Relaxed structures from a DFT study of Al on As's site in As2Se3 (P21/c)

They can include metastable forms and reference structures, such as a clean host or a free molecule. Learned potentials proposed many of the starting structures, and made any amorphous part.

A periodic cell (24 As and 36 Se atoms), relaxed in r2SCAN+rVV10:
60
Lattice="0 9.9959 0 0.1042 0 12.0943 12.9675 0 0.0064" pbc="T T T"
As 3.808 6.752 0.135
As 8.13 6.752 0.137
As 12.453 6.752 0.139
Se 0.142 8.807 1.17
Se 4.464 8.807 1.172
Se 8.787 8.807 1.174
Se 1.911 2.022 1.478
Se 6.233 2.022 1.48
Se 10.556 2.022 1.482
Se 2.29 5.913 1.854
Se 6.613 5.913 1.856
Se 10.935 5.913 1.858
As 1.705 8.033 2.85
As 6.027 8.033 2.852
As 10.35 8.033 2.854
As 0.499 3.033 3.197
As 4.822 3.033 3.199
As 9.144 3.033 3.201
Se 4.233 0.915 4.2
Se 8.556 0.915 4.203
Se 12.878 0.915 4.205
Se 0.3 7.019 4.572
Se 4.623 7.019 4.574
Se 8.945 7.019 4.576
Se 2.06 3.812 4.874
Se 6.383 3.812 4.877
Se 10.705 3.812 4.879
As 2.721 1.76 5.918
As 7.044 1.76 5.92
As 11.366 1.76 5.923
As 1.706 8.236 6.178
As 6.028 8.236 6.18
As 10.351 8.236 6.182
Se 2.367 6.184 7.222
Se 6.689 6.184 7.224
Se 11.012 6.184 7.226
Se 4.127 2.977 7.524
Se 8.449 2.977 7.526
Se 12.772 2.977 7.528
Se 0.194 9.081 7.896
Se 4.516 9.081 7.898
Se 8.839 9.081 7.9
As 3.927 6.963 8.899
As 8.25 6.963 8.902
As 12.572 6.963 8.904
As 2.722 1.963 9.246
As 7.045 1.963 9.249
As 11.367 1.963 9.251
Se 2.136 4.083 10.242
Se 6.459 4.083 10.245
Se 10.781 4.082 10.247
Se 2.516 7.974 10.619
Se 6.838 7.974 10.621
Se 11.161 7.974 10.623
Se 4.285 1.188 10.927
Se 8.608 1.188 10.929
Se 12.93 1.188 10.931
As 0.619 3.244 11.962
As 4.941 3.244 11.964
As 9.264 3.244 11.966

A periodic cell (1 Al, 23 As and 36 Se atoms, charge -2), relaxed in r2SCAN+rVV10 with forces of up to 0.15 eV/Å left:
60
Lattice="0 9.9959 0 0.1042 0 12.0943 12.9675 0 0.0064" pbc="T T T"
As 3.693 6.782 0.109
As 12.34 6.761 0.082
As 8.036 6.735 0.185
As 9.485 3.434 0.45
Se 0.051 8.841 1.081
Se 4.337 8.834 1.157
Se 8.681 8.826 1.176
Se 11.007 1.846 1.379
Se 1.965 2.019 1.351
Se 6.111 1.967 1.452
Se 2.186 5.942 1.833
Se 6.462 5.935 1.892
Se 10.914 5.991 1.865
As 1.555 8.067 2.808
As 9.19 2.511 2.853
As 5.896 8.067 2.857
As 10.213 8.105 2.894
As 0.542 2.974 3.083
As 5.012 2.978 3.347
Se 12.933 0.877 4.125
Se 4.358 0.886 4.302
Se 10.43 3.955 4.382
Se 0.168 7.013 4.519
Se 8.758 7.092 4.54
Se 4.532 7.061 4.606
Se 6.944 3.62 4.696
Se 2.135 3.785 4.758
Se 9.44 0.665 5.387
Al 11.359 2.097 5.496
As 2.74 1.784 5.906
As 7.444 1.799 6.208
As 10.269 8.086 6.238
As 5.983 8.237 6.22
As 1.473 8.294 6.173
Se 10.762 5.915 7.19
Se 6.562 6.12 7.196
Se 2.247 6.223 7.154
Se 12.73 2.856 7.286
Se 4.22 3.013 7.446
Se 8.508 3.238 7.814
Se 12.843 8.954 7.832
Se 4.446 9.084 7.917
Se 8.763 8.88 7.993
As 3.798 6.951 8.848
As 12.337 6.645 8.853
As 8.145 6.751 8.936
As 2.768 2.052 9.16
As 11.366 2.18 9.154
As 7.157 2.167 9.561
Se 11.149 4.332 10.143
Se 2.237 4.162 10.176
Se 6.373 4.241 10.479
Se 11.006 7.862 10.541
Se 6.788 7.919 10.632
Se 2.392 7.97 10.57
Se 0.101 1.22 10.666
Se 4.282 1.219 10.864
Se 8.739 1.508 11.214
As 0.611 3.252 11.805
As 4.767 3.242 12.051

A periodic cell (1 Al, 23 As and 36 Se atoms), relaxed in r2SCAN+rVV10:
60
Lattice="0 9.9959 0 0.1042 0 12.0943 12.9675 0 0.0064" pbc="T T T"
As 3.751 6.762 0.123
As 12.405 6.761 0.098
As 8.113 6.809 0.15
Se 0.083 8.803 1.162
Se 4.395 8.815 1.17
Se 8.766 8.86 1.196
Se 1.995 2.028 1.411
Se 6.194 2.038 1.495
Se 10.636 1.977 1.457
Se 2.241 5.918 1.836
Se 10.887 5.929 1.792
Se 6.581 5.951 1.854
As 1.647 8.03 2.839
As 10.319 8.036 2.86
As 5.963 8.058 2.852
As 0.523 2.979 3.123
As 9.273 2.992 3.204
As 4.887 3.044 3.276
Se 12.843 0.868 4.11
Se 4.281 0.918 4.223
Se 0.266 6.984 4.556
Se 4.598 7.015 4.583
Se 8.844 7.095 4.557
Se 9.248 1.009 4.7
Se 10.76 4.156 4.657
Se 2.017 3.776 4.86
Se 6.59 3.771 4.864
Al 11.401 2.1 5.576
As 2.705 1.729 5.891
As 7.239 1.807 6.037
As 10.339 8.136 6.185
As 1.652 8.209 6.162
As 5.991 8.248 6.186
Se 10.961 6.069 7.238
Se 2.341 6.161 7.207
Se 6.636 6.193 7.232
Se 12.583 2.722 7.545
Se 4.143 2.949 7.469
Se 8.514 3.036 7.683
Se 0.119 9.014 7.871
Se 8.86 9.043 7.911
Se 4.461 9.087 7.894
As 8.199 6.944 8.917
As 12.534 6.896 8.888
As 3.881 6.965 8.892
As 2.75 1.95 9.204
As 11.246 1.807 9.315
As 6.978 2.026 9.327
Se 2.16 4.065 10.194
Se 10.716 3.976 10.264
Se 6.416 4.143 10.316
Se 2.462 7.977 10.6
Se 6.806 8 10.619
Se 11.123 7.965 10.571
Se 12.964 1.145 10.905
Se 4.322 1.207 10.898
Se 8.469 1.178 11.02
As 0.652 3.217 11.915
As 9.247 3.216 12.036
As 4.872 3.263 12.008

A periodic cell (1 Al, 23 As and 36 Se atoms, charge -1, net moment 1 μB), relaxed in r2SCAN+rVV10 with forces of up to 0.14 eV/Å left:
60
Lattice="0 9.9959 0 0.1042 0 12.0943 12.9675 0 0.0064" pbc="T T T"
As 3.737 6.78 0.122
As 12.375 6.784 0.088
As 8.08 6.808 0.161
Se 0.069 8.824 1.147
Se 4.371 8.83 1.177
Se 8.735 8.863 1.205
Se 1.976 2.024 1.412
Se 10.682 2.01 1.429
Se 6.231 2.023 1.497
Se 2.221 5.921 1.827
Se 10.865 5.939 1.775
Se 6.547 5.951 1.866
As 1.617 8.036 2.825
As 10.281 8.034 2.869
As 5.944 8.061 2.854
As 0.505 2.972 3.134
As 9.241 3.098 3.067
As 4.965 3.031 3.311
Se 12.864 0.866 4.124
Se 4.313 0.914 4.246
Se 0.241 6.981 4.545
Se 8.804 7.06 4.539
Se 10.733 4.117 4.622
Se 4.588 7.019 4.591
Se 2.047 3.771 4.842
Se 6.696 3.698 4.866
Se 9.338 0.786 4.984
Al 11.328 2.055 5.555
As 2.728 1.744 5.904
As 7.36 1.724 6.088
As 10.27 8.144 6.181
As 1.606 8.229 6.151
As 6.009 8.234 6.194
Se 2.311 6.186 7.2
Se 6.622 6.162 7.236
Se 10.882 6.042 7.263
Se 12.619 2.735 7.461
Se 4.159 2.978 7.477
Se 8.523 3.082 7.714
Se 13.015 9.012 7.844
Se 8.787 9 7.913
Se 4.47 9.086 7.892
As 8.191 6.892 8.937
As 12.455 6.886 8.869
As 3.863 6.971 8.88
As 11.294 1.863 9.25
As 2.769 1.986 9.218
As 7.018 2.076 9.36
Se 10.805 4.033 10.207
Se 2.173 4.094 10.206
Se 6.42 4.181 10.362
Se 2.451 7.99 10.592
Se 6.787 7.987 10.624
Se 11.077 7.978 10.573
Se 4.33 1.2 10.904
Se 12.999 1.153 10.85
Se 8.534 1.217 11.003
As 0.644 3.209 11.904
As 4.894 3.241 12.029
As 9.35 3.253 12.02

A periodic cell (1 Al, 23 As and 36 Se atoms, charge -2), relaxed in r2SCAN+rVV10:
60
Lattice="0 9.9959 0 0.1042 0 12.0943 12.9675 0 0.0064" pbc="T T T"
As 8.222 6.843 0.118
As 12.195 6.753 0.087
As 3.749 6.702 0.183
Se 4.365 8.752 1.219
Se 0.031 8.72 1.277
Se 8.552 8.887 1.289
Se 6.287 1.935 1.443
Se 2.057 2.031 1.532
Se 10.748 1.994 1.524
Se 6.564 5.875 1.812
Se 2.226 5.843 1.883
Se 10.7 5.91 1.891
As 1.594 7.939 2.931
As 5.97 7.944 2.866
As 10.182 8.036 2.885
As 9.211 3.034 3.103
As 4.855 2.991 3.159
As 0.663 3.077 3.21
Se 8.584 0.905 4.117
Se 4.282 0.877 4.208
Se 0.036 0.988 4.22
Se 0.172 6.884 4.626
Se 4.547 6.921 4.605
Se 8.774 7.01 4.603
Se 2.303 3.834 4.837
Se 6.433 3.791 4.817
Se 10.675 3.889 4.802
As 7.079 1.725 5.829
As 2.768 1.756 5.934
As 11.367 1.826 5.859
As 10.196 8.301 6.134
As 5.945 8.148 6.182
As 1.369 7.907 6.458
Se 2.559 5.939 7.242
Se 10.97 6.356 7.243
Se 6.623 6.118 7.268
Se 8.543 2.936 7.407
Se 12.655 3.083 7.459
Se 4.267 2.851 7.553
Se 8.622 9.083 7.843
Se 4.468 9.007 7.923
Se 12.32 9.908 7.943
As 12.724 7.603 8.429
As 3.943 6.878 8.946
As 8.214 6.967 8.912
As 7.353 1.845 9.199
As 2.765 1.919 9.25
Al 11.614 1.947 9.374
Se 6.742 3.915 10.266
Se 2.226 4.049 10.252
Se 10.97 4.154 10.321
Se 9.351 1.105 10.51
Se 2.44 7.852 10.627
Se 6.805 7.963 10.639
Se 10.866 7.971 10.798
Se 4.357 1.113 10.893
Se 0.167 1.135 10.997
As 9.519 3.125 11.894
As 5.067 3.158 11.9
As 0.726 3.201 12

A periodic cell (1 Al, 23 As and 36 Se atoms), relaxed in r2SCAN+rVV10:
60
Lattice="0 9.9959 0 0.1042 0 12.0943 12.9675 0 0.0064" pbc="T T T"
As 8.117 6.786 0.144
As 3.77 6.728 0.157
As 12.411 6.786 0.154
Se 0.124 8.826 1.214
Se 4.411 8.784 1.198
Se 8.748 8.862 1.154
Se 1.952 1.988 1.541
Se 6.233 1.977 1.455
Se 10.605 2.03 1.52
Se 2.234 5.903 1.863
Se 6.613 5.928 1.861
Se 10.884 5.969 1.879
As 1.648 8.01 2.892
As 5.989 8.028 2.868
As 10.314 8.096 2.852
As 9.083 3.048 3.136
As 0.543 3.02 3.235
As 4.765 3.015 3.153
Se 8.441 0.912 4.082
Se 4.236 0.896 4.197
Se 12.859 0.913 4.233
Se 0.234 6.985 4.598
Se 4.598 6.996 4.588
Se 8.923 7.042 4.572
Se 6.319 3.818 4.83
Se 2.152 3.791 4.876
Se 10.595 3.776 4.868
As 6.964 1.738 5.819
As 2.745 1.743 5.947
As 11.19 1.673 5.859
As 1.645 8.199 6.202
As 5.994 8.203 6.201
As 10.35 8.206 6.186
Se 6.691 6.166 7.249
Se 2.3 6.152 7.264
Se 10.963 6.162 7.266
Se 8.445 2.961 7.374
Se 12.566 2.795 7.495
Se 4.17 2.927 7.56
Se 4.478 9.041 7.913
Se 0.148 9.073 7.911
Se 8.79 9.097 7.856
As 3.878 6.927 8.921
As 8.234 6.999 8.925
As 12.529 6.972 8.94
As 7.251 1.893 9.167
As 2.714 1.935 9.26
Al 11.431 2.379 9.535
Se 6.632 3.955 10.231
Se 2.152 4.049 10.273
Se 9.32 1.252 10.443
Se 10.804 4.44 10.5
Se 2.483 7.957 10.64
Se 6.806 7.996 10.636
Se 11.163 8.061 10.644
Se 4.296 1.143 10.908
Se 12.908 1.187 10.964
As 5.006 3.191 11.902
As 0.653 3.195 12.022
As 9.348 3.194 11.964

A periodic cell (1 Al, 23 As and 36 Se atoms, charge -1, atomic moments summing to 0.5 μB), relaxed in r2SCAN+rVV10:
60
Lattice="0 9.9959 0 0.1042 0 12.0943 12.9675 0 0.0064" pbc="T T T"
As 3.709 6.754 0.137
As 8.072 6.802 0.117
As 12.323 6.779 0.123
Se 0.038 8.81 1.219
Se 4.35 8.792 1.213
Se 8.674 8.861 1.177
Se 6.293 1.935 1.474
Se 2.005 1.974 1.545
Se 10.706 1.98 1.552
Se 2.17 5.886 1.832
Se 6.556 5.919 1.821
Se 10.798 5.933 1.858
As 1.559 7.977 2.884
As 5.945 8.012 2.86
As 10.23 8.055 2.868
As 0.598 3.014 3.239
As 4.838 2.982 3.169
As 9.196 3.009 3.151
Se 4.288 0.873 4.226
Se 8.551 0.852 4.166
Se 12.951 0.881 4.282
Se 0.146 6.951 4.585
Se 4.558 6.976 4.585
Se 8.848 7.005 4.582
Se 6.412 3.792 4.822
Se 2.213 3.81 4.856
Se 10.701 3.779 4.85
As 7.05 1.723 5.848
As 11.287 1.657 5.884
As 2.788 1.765 5.955
As 1.522 8.223 6.186
As 5.951 8.198 6.186
As 10.305 8.216 6.161
Se 10.846 6.138 7.307
Se 2.18 6.165 7.276
Se 6.653 6.171 7.255
Se 8.517 2.99 7.378
Se 12.645 2.863 7.478
Se 4.218 2.97 7.548
Se 8.756 9.121 7.828
Se 12.959 9.113 7.82
Se 4.405 9.049 7.868
As 3.784 6.935 8.892
As 12.418 6.933 8.934
As 8.208 7.013 8.912
As 7.347 1.931 9.188
As 2.786 1.969 9.255
Al 11.529 2.436 9.521
Se 6.725 3.982 10.276
Se 2.234 4.071 10.296
Se 9.43 1.295 10.434
Se 10.939 4.518 10.459
Se 2.421 7.982 10.624
Se 6.767 8.023 10.616
Se 11.083 8.075 10.638
Se 4.38 1.143 10.878
Se 12.991 1.199 10.932
As 5.088 3.166 11.921
As 0.715 3.192 12.03
As 9.513 3.208 11.999

A periodic cell (1 Al, 47 As and 72 Se atoms, charge -1, atomic moments summing to 0.5 μB), relaxed in r2SCAN+rVV10:
120
Lattice="0.1042 9.9959 12.0943 -0.1042 9.9959 -12.0943 -12.9675 9.9959 -0.0064" pbc="T T T"
Se -2.465 12.055 -10.654
Se -6.454 15.929 -10.277
As -11.391 18.022 -9.249
As -3.925 13.048 -8.962
Se -4.555 10.915 -8.012
Se -0.157 10.918 -7.902
Se -12.793 17.014 -7.511
Se -8.437 17.011 -7.518
Se -6.655 13.836 -7.283
Se -2.375 13.78 -7.257
As -6.038 11.758 -6.276
As -1.79 11.688 -6.232
As -10.275 21.763 -6.193
As -2.722 8.233 -5.944
As -7.029 18.24 -5.925
As -11.398 18.262 -5.926
Se -2.121 6.191 -4.853
Se -10.737 16.214 -4.866
Se -6.388 16.202 -4.843
Se -2.142 16.203 -4.804
Se -4.547 12.99 -4.737
Se -0.456 12.858 -4.611
Se -8.819 12.989 -4.579
Se -8.9 22.997 -4.592
Se -4.276 9.107 -4.259
Se -12.912 19.087 -4.197
Se -8.548 19.103 -4.206
Se -4.245 19.131 -4.235
As -4.87 7.016 -3.206
As -0.514 6.967 -3.208
As -9.158 16.995 -3.206
As -4.801 17.018 -3.195
As -0.569 16.977 -3.168
As -10.242 11.998 -2.858
As -5.737 11.957 -2.918
As -10.337 22.003 -2.867
As -5.977 21.999 -2.862
Al -1.598 12.448 -2.564
Se -2.227 4.126 -1.866
Se -6.338 14.016 -1.832
Se -10.814 14.116 -1.843
Se -10.912 24.109 -1.848
Se -3.655 11.272 -1.665
Se -2.214 14.513 -1.601
Se -6.261 8.049 -1.482
Se -1.909 7.971 -1.473
Se -10.571 17.991 -1.477
Se -6.237 18.008 -1.467
Se -1.911 18.123 -1.464
Se -0.026 1.234 -1.188
Se -8.653 11.178 -1.23
Se -0.098 11.223 -1.169
Se -8.745 21.209 -1.216
Se -4.391 21.222 -1.206
As -3.754 3.284 -0.158
As -7.959 13.2 -0.167
As -8.116 23.261 -0.157
As -3.598 13.171 -0.084
As -12.357 13.28 -0.139
As -12.377 23.216 -0.071
As -0.524 6.748 0.131
As -4.852 6.808 0.094
As -9.17 16.752 0.114
As -4.827 16.782 0.12
As -0.546 16.825 0.102
As -9.194 26.77 0.109
Se -4.214 8.861 1.149
Se -8.551 8.816 1.194
Se -12.831 18.791 1.177
Se -8.554 18.8 1.191
Se -4.231 18.83 1.204
Se -12.862 28.849 1.211
Se -6.722 22.03 1.436
Se -6.636 11.947 1.46
Se -10.985 12.044 1.468
Se -2.232 11.979 1.531
Se -10.935 22.018 1.505
Se -2.067 5.936 1.839
Se -10.676 15.882 1.832
Se -6.347 15.908 1.828
Se -2.036 15.941 1.848
Se -10.708 25.905 1.832
As -6.949 8.035 2.837
As -2.641 8.065 2.829
As -6.976 18.005 2.845
As -2.635 18.043 2.848
As -11.296 17.984 2.861
As -12.397 13.035 3.205
As -8.032 12.996 3.172
As -3.685 13.014 3.213
As -8.146 23.043 3.155
As -12.35 23.056 3.212
Se -8.654 10.895 4.187
Se -4.298 10.89 4.246
Se -8.673 20.919 4.195
Se -12.918 20.911 4.256
Se -4.03 7.041 4.558
Se -12.724 16.988 4.567
Se -8.375 16.982 4.567
Se -4.03 17.009 4.575
Se -10.787 13.812 4.834
Se -6.459 13.792 4.828
Se -2.127 13.823 4.851
Se -10.775 23.838 4.861
As -5.84 11.746 5.923
As -1.484 11.745 5.941
As -10.167 21.766 5.937
As -2.613 8.281 6.153
As -6.994 18.243 6.152
As -11.335 18.265 6.156
Se -6.333 16.205 7.231
Se -10.717 16.19 7.263
Se -4.459 13.007 7.51
Se -0.098 13.023 7.525
Se -12.84 19.137 7.814
Se -8.507 19.087 7.856
As -9.121 16.96 8.88
As -1.499 12.007 9.24
Se -6.481 14.116 10.226
Se -10.485 18.012 10.62

A periodic cell (1 Al, 47 As and 72 Se atoms, charge -2), relaxed in r2SCAN+rVV10:
120
Lattice="0.1042 9.9959 12.0943 -0.1042 9.9959 -12.0943 -12.9675 9.9959 -0.0064" pbc="T T T"
Se -2.5 12.093 -10.693
Se -6.499 15.916 -10.277
As -11.42 17.98 -9.15
As -3.937 13.104 -8.992
Se -4.513 10.95 -8.024
Se -0.156 10.979 -7.898
Se -12.857 16.909 -7.49
Se -8.484 16.968 -7.482
Se -2.381 13.92 -7.353
Se -6.649 13.823 -7.25
As -5.997 11.739 -6.273
As -1.773 11.853 -6.244
As -10.409 21.796 -6.188
As -2.855 8.287 -5.997
As -7.113 18.24 -5.911
As -11.679 17.992 -5.677
Se -2.032 6.376 -4.862
Se -10.526 16.014 -4.87
Se -2.151 16.225 -4.868
Se -6.402 16.208 -4.843
Se -4.539 12.964 -4.695
Se -8.798 12.879 -4.556
Se -0.493 13.133 -4.637
Se -8.99 23.009 -4.589
Se -4.459 9.056 -4.304
Se -0.816 9.981 -4.175
Se -8.601 19.087 -4.18
Se -4.287 19.15 -4.179
As -0.326 7.695 -3.697
As -4.905 6.949 -3.233
As -9.12 16.951 -3.181
As -4.841 17.025 -3.185
As -0.569 16.99 -3.196
As -10.254 11.913 -2.854
As -5.712 11.865 -2.899
As -10.427 22.021 -2.855
As -6.057 21.998 -2.866
Al -1.519 12.002 -2.717
Se -2.253 4.129 -1.915
Se -10.846 14.042 -1.884
Se -6.344 13.932 -1.832
Se -10.933 24.132 -1.804
Se -2.158 14.194 -1.706
Se -3.726 11.128 -1.567
Se -6.266 7.985 -1.49
Se -10.621 17.902 -1.488
Se -6.264 18.011 -1.461
Se -1.916 18.064 -1.462
Se -2.225 7.89 -1.369
Se -0.113 1.204 -1.178
Se -8.682 11.126 -1.2
Se -8.827 21.208 -1.205
Se -4.467 21.244 -1.201
Se -12.947 21.185 -1.108
As -3.785 3.322 -0.201
As -7.986 13.166 -0.178
As -12.378 13.258 -0.167
As -8.172 23.257 -0.153
As -3.597 13.126 -0.144
As -0.765 6.743 0.033
As -12.42 23.23 -0.049
As -4.777 6.86 0.115
As -9.201 16.733 0.113
As -4.851 16.772 0.109
As -0.543 16.786 0.128
As -9.194 26.763 0.149
Se -8.582 8.813 1.219
Se -12.921 18.743 1.15
Se -8.554 18.788 1.16
Se -4.218 18.813 1.177
Se -4.383 8.912 1.265
Se -12.879 28.799 1.255
Se -11.02 12.015 1.438
Se -6.748 22.031 1.429
Se -6.675 11.942 1.476
Se -10.951 22.033 1.546
Se -2.244 11.971 1.555
Se -10.707 15.874 1.82
Se -6.371 15.897 1.811
Se -2.092 15.894 1.804
Se -2.212 5.956 1.901
Se -10.719 25.898 1.857
As -11.366 17.99 2.799
As -6.997 17.997 2.832
As -6.982 7.995 2.864
As -2.732 8.101 2.852
As -2.676 17.982 2.855
As -12.432 13.059 3.149
As -8.136 12.967 3.169
As -3.723 13.016 3.194
As -12.358 23.038 3.24
As -8.126 23.053 3.169
Se -8.752 10.883 4.226
Se -4.365 10.922 4.221
Se -0.011 10.924 4.235
Se -8.67 20.915 4.17
Se -8.42 16.969 4.527
Se -4.116 16.953 4.536
Se -4.109 7.1 4.619
Se -12.752 17.003 4.562
Se -10.81 13.847 4.777
Se -6.569 13.803 4.814
Se -2.217 13.821 4.908
Se -10.791 23.798 4.92
As -5.921 11.772 5.901
As -1.537 11.765 5.937
As -10.15 21.725 5.93
As -11.319 18.208 6.141
As -7.01 18.176 6.143
As -2.681 8.3 6.189
Se -6.42 16.132 7.222
Se -10.691 16.165 7.223
Se -4.535 13.003 7.503
Se -0.14 12.991 7.524
Se -12.807 19.089 7.87
Se -8.519 19.056 7.862
As -9.121 16.957 8.894
As -1.561 11.984 9.237
Se -6.543 14.116 10.226
Se -10.493 18.001 10.63

A periodic cell (48 As and 72 Se atoms), relaxed in r2SCAN+rVV10:
120
Lattice="0.1042 9.9959 12.0943 -0.1042 9.9959 -12.0943 -12.9675 9.9959 -0.0064" pbc="T T T"
Se -2.52 12.014 -10.623
Se -6.449 15.903 -10.246
As -11.36 18.021 -9.253
As -3.925 13.024 -8.897
Se -4.513 10.906 -7.9
Se -0.192 10.905 -7.898
Se -12.766 17.012 -7.526
Se -8.442 17.011 -7.523
Se -6.679 13.801 -7.225
Se -2.356 13.802 -7.223
As -6.027 11.748 -6.179
As -1.704 11.749 -6.176
As -10.35 21.744 -6.182
As -2.722 8.243 -5.919
As -11.368 18.239 -5.924
As -7.045 18.24 -5.921
Se -2.069 6.19 -4.873
Se -10.715 16.186 -4.878
Se -6.392 16.187 -4.875
Se -2.069 16.186 -4.873
Se -8.953 12.975 -4.58
Se -4.63 12.976 -4.577
Se -0.306 12.976 -4.575
Se -8.953 22.971 -4.58
Se -4.235 9.086 -4.198
Se -12.88 19.082 -4.203
Se -8.558 19.082 -4.2
Se -4.235 19.082 -4.198
As -4.823 6.969 -3.202
As -0.5 6.97 -3.2
As -9.147 16.964 -3.204
As -4.823 16.965 -3.202
As -0.5 16.965 -3.2
As -10.357 11.966 -2.852
As -6.034 11.967 -2.85
As -10.357 21.962 -2.852
As -6.034 21.963 -2.85
As -1.712 11.967 -2.848
Se -2.299 4.089 -1.852
Se -10.945 14.084 -1.857
Se -6.622 14.085 -1.855
Se -2.299 14.085 -1.852
Se -10.945 24.08 -1.857
Se -6.228 7.977 -1.475
Se -1.906 7.978 -1.473
Se -10.551 17.974 -1.477
Se -6.228 17.973 -1.475
Se -1.906 17.974 -1.473
Se -0.142 1.192 -1.175
Se -8.786 11.188 -1.18
Se -4.465 11.189 -1.177
Se -0.142 11.188 -1.175
Se -8.786 21.184 -1.18
Se -4.464 21.184 -1.177
As -3.813 3.246 -0.131
As -12.458 13.241 -0.136
As -8.136 13.242 -0.134
As -3.813 13.242 -0.131
As -12.458 23.237 -0.136
As -8.136 23.238 -0.134
As -4.832 6.75 0.128
As -0.51 6.751 0.129
As -9.155 16.746 0.125
As -4.832 16.746 0.128
As -0.51 16.747 0.129
As -9.155 26.742 0.125
Se -8.503 8.803 1.171
Se -4.181 8.804 1.173
Se -12.825 18.8 1.168
Se -8.503 18.799 1.171
Se -4.181 18.8 1.173
Se -12.825 28.796 1.168
Se -11.061 12.014 1.467
Se -6.739 12.014 1.469
Se -2.416 12.014 1.471
Se -11.061 22.009 1.467
Se -6.739 22.01 1.469
Se -10.668 15.903 1.846
Se -6.345 15.903 1.848
Se -10.668 25.899 1.846
Se -2.023 5.908 1.85
Se -2.023 15.904 1.85
As -6.933 8.025 2.844
As -2.611 8.026 2.846
As -11.256 18.021 2.841
As -6.933 18.02 2.844
As -2.611 18.022 2.846
As -12.467 13.022 3.193
As -8.145 13.023 3.196
As -3.821 13.023 3.198
As -12.467 23.018 3.193
As -8.145 23.019 3.196
Se -8.733 10.906 4.192
Se -4.409 10.906 4.194
Se -0.088 10.905 4.197
Se -8.733 20.901 4.192
Se -4.015 7.017 4.573
Se -12.661 17.012 4.568
Se -8.338 17.011 4.571
Se -4.015 17.012 4.573
Se -10.899 13.801 4.866
Se -6.575 13.801 4.869
Se -2.252 13.802 4.871
Se -10.899 23.797 4.866
As -5.922 11.748 5.915
As -1.6 11.749 5.918
As -10.246 21.744 5.912
As -2.617 8.243 6.175
As -11.263 18.239 6.17
As -6.941 18.239 6.173
Se -10.611 16.186 7.217
Se -6.288 16.186 7.219
Se -4.525 12.976 7.517
Se -0.202 12.976 7.519
Se -12.775 19.082 7.891
Se -8.454 19.082 7.894
As -9.042 16.964 8.89
As -1.607 11.967 9.246
Se -6.518 14.085 10.239
Se -10.447 17.974 10.617

A periodic cell (1 Al, 47 As and 72 Se atoms), relaxed in r2SCAN+rVV10:
120
Lattice="0.1042 9.9959 12.0943 -0.1042 9.9959 -12.0943 -12.9675 9.9959 -0.0064" pbc="T T T"
Se -2.521 12.066 -10.671
Se -6.441 15.941 -10.274
As -11.371 18.033 -9.256
As -3.976 13.062 -8.983
Se -4.594 10.923 -8.037
Se -0.215 10.919 -7.917
Se -12.775 17.009 -7.534
Se -8.433 17.026 -7.539
Se -6.708 13.836 -7.284
Se -2.436 13.78 -7.264
As -1.853 11.684 -6.255
As -6.072 11.754 -6.296
As -10.34 21.759 -6.205
As -2.697 8.224 -5.951
As -11.384 18.247 -5.931
As -7.038 18.249 -5.931
Se -2.088 6.183 -4.871
Se -10.711 16.197 -4.887
Se -6.374 16.203 -4.881
Se -2.083 16.212 -4.878
Se -4.602 12.987 -4.74
Se -0.51 12.832 -4.611
Se -8.868 12.959 -4.581
Se -8.96 22.981 -4.592
Se -4.253 9.103 -4.27
Se -12.9 19.075 -4.208
Se -8.554 19.088 -4.209
Se -4.243 19.127 -4.227
As -4.832 7.007 -3.215
As -0.489 6.953 -3.214
As -9.145 16.972 -3.213
As -4.807 17.011 -3.213
As -0.526 17.027 -3.202
As -5.798 11.933 -2.938
As -10.295 11.969 -2.862
As -10.389 21.975 -2.875
As -6.041 21.984 -2.879
Al -1.66 12.401 -2.573
Se -2.281 4.112 -1.888
Se -6.397 13.989 -1.858
Se -10.868 14.091 -1.87
Se -10.962 24.084 -1.852
Se -3.733 11.246 -1.658
Se -2.292 14.459 -1.59
Se -6.237 8.037 -1.5
Se -1.891 7.962 -1.487
Se -10.555 17.975 -1.488
Se -6.231 17.995 -1.487
Se -1.889 18.113 -1.487
Se -0.109 1.225 -1.184
Se -8.72 11.167 -1.213
Se -0.163 11.198 -1.163
Se -8.806 21.197 -1.211
Se -4.467 21.215 -1.208
As -3.813 3.283 -0.182
As -8.015 13.198 -0.183
As -12.412 13.275 -0.159
As -8.162 23.258 -0.176
As -3.69 13.17 -0.108
As -12.427 23.198 -0.09
As -4.839 6.802 0.093
As -0.506 6.754 0.131
As -9.153 16.748 0.111
As -4.816 16.784 0.113
As -0.521 16.817 0.098
As -9.167 26.755 0.113
Se -4.184 8.864 1.119
Se -8.526 8.814 1.166
Se -12.8 18.803 1.158
Se -8.51 18.803 1.157
Se -4.193 18.836 1.17
Se -12.827 28.845 1.178
Se -6.761 22.034 1.422
Se -11.047 12.041 1.459
Se -6.69 11.962 1.457
Se -2.305 11.992 1.519
Se -10.984 21.997 1.498
Se -2.052 5.954 1.843
Se -10.659 15.894 1.834
Se -6.327 15.915 1.824
Se -2.024 15.954 1.825
Se -10.692 25.914 1.825
As -6.937 8.053 2.828
As -2.624 8.087 2.813
As -11.256 18.01 2.837
As -6.944 18.02 2.829
As -2.607 18.061 2.832
As -8.178 23.044 3.139
As -12.459 13.035 3.19
As -8.109 13.006 3.163
As -3.772 13.017 3.192
As -12.396 23.024 3.2
Se -8.71 10.9 4.178
Se -4.38 10.908 4.194
Se -0.034 10.916 4.208
Se -8.708 20.916 4.16
Se -4.022 7.061 4.541
Se -8.345 16.996 4.55
Se -4.004 17.016 4.547
Se -12.679 17.009 4.553
Se -10.848 13.81 4.824
Se -6.547 13.805 4.829
Se -2.219 13.813 4.862
Se -10.84 23.808 4.881
As -5.907 11.76 5.898
As -1.56 11.763 5.913
As -10.19 21.75 5.913
As -11.267 18.226 6.148
As -6.956 18.233 6.145
As -2.623 8.268 6.156
Se -10.64 16.179 7.218
Se -6.283 16.195 7.205
Se -4.518 12.993 7.497
Se -0.165 12.991 7.512
Se -12.767 19.114 7.859
Se -8.465 19.076 7.866
As -9.058 16.963 8.877
As -1.575 11.984 9.233
Se -6.536 14.105 10.204
Se -10.448 17.995 10.601
